Relaxed structures: Y2Al2GeSi

Films of Y2Al2GeSi with (010) faces were cut to different thicknesses. Each has the bulk's composition, and bare surfaces. Indices refer to the conventional cell of the ordered crystal (Amm2). The in-plane lattice was held at the bulk's, and all atoms relaxed.

Y2Al2GeSi (Amm2), relaxed in PBEsol (GPAW):
{"group": "Amm2", "cell": {"a": 5.692, "b": 4.008, "c": 10.257}, "sites": [["Al", "4c", 0.2534, 0, 0.0021], ["Ge", "2a", 0, 0, 0.3963], ["Si", "2b", 0.5, 0, 0.6017], ["Y", "2a", 0, 0, 0.6916], ["Y", "2b", 0.5, 0, 0.3061]]}

The (010) surface of Y2Al2GeSi (Amm2), 4.0 Å film, relaxed in PBEsol (GPAW):
12
Lattice="10.257 0 0 0 5.6921 0 0 0 15.0043" pbc="T T F"
Ge 9.451 0 6.242
Y 9.042 2.846 6.163
Al 4.569 1.3 6.362
Al 4.569 4.392 6.362
Si 6.393 2.846 7.191
Y 1.877 0 7.26
Y 7.005 0 7.745
Si 1.264 2.846 7.813
Al 9.697 1.3 8.642
Al 9.697 4.392 8.642
Ge 4.322 0 8.763
Y 3.914 2.846 8.842

The (010) surface of Y2Al2GeSi (Amm2), 6.0 Å film, relaxed in PBEsol (GPAW):
18
Lattice="10.257 0 0 0 5.6921 0 0 0 17.0086" pbc="T T F"
Y 1.877 0 6.427
Ge 9.254 0 6.447
Si 0.977 2.846 6.514
Y 8.359 2.846 6.464
Al 5.152 1.436 6.61
Al 5.152 4.256 6.61
Ge 3.95 0 8.504
Y 7.212 0 8.504
Al 0.017 1.429 8.504
Y 3.036 2.846 8.504
Si 6.281 2.846 8.504
Al 0.017 4.263 8.504
Al 5.152 1.436 10.399
Al 5.152 4.256 10.399
Si 0.977 2.846 10.495
Y 8.359 2.846 10.545
Y 1.877 0 10.582
Ge 9.254 0 10.562

The (010) surface of Y2Al2GeSi (Amm2), 8.0 Å film, relaxed in PBEsol (GPAW):
24
Lattice="10.257 0 0 0 5.6921 0 0 0 19.0129" pbc="T T F"
Y 1.918 0 6.466
Ge 9.275 0 6.495
Al 5.159 1.446 6.502
Si 0.96 2.846 6.538
Y 8.31 2.846 6.502
Al 5.159 4.246 6.502
Ge 4.054 0 8.421
Y 7.163 0 8.473
Al 0.019 1.44 8.51
Y 3.072 2.846 8.477
Si 6.177 2.846 8.451
Al 0.019 4.252 8.51
Y 2.034 0 10.54
Al 5.148 1.44 10.502
Y 8.201 2.846 10.536
Al 5.148 4.252 10.502
Ge 9.183 0 10.592
Si 1.049 2.846 10.562
Ge 4.147 0 12.518
Y 7.046 0 12.547
Al 0.03 1.446 12.511
Y 3.182 2.846 12.511
Si 6.088 2.846 12.475
Al 0.03 4.246 12.511
